Relaxed structures: Ca3Hg3As2P

In Ca3Hg3As2P, every Ca atom was replaced by Mg, Sr or Ba. Each began in the structure of Ca3Hg3As2P, and the atoms and the lattice relaxed within its symmetry.

Sr3Hg3As2P (P-6), held on the lattice of Ca3Hg3As2P, relaxed in PBE (VASP):
{"group": "P-6", "cell": {"a": 7.725, "c": 4.249}, "sites": [["As", "1b", 0, 0, 0.5], ["As", "1c", "1/3", "2/3", 0], ["Hg", "3j", 0.2574, 0.0023, 0], ["P", "1e", "2/3", "1/3", 0], ["Sr", "3k", 0.4097, 0.4038, 0.5]]}
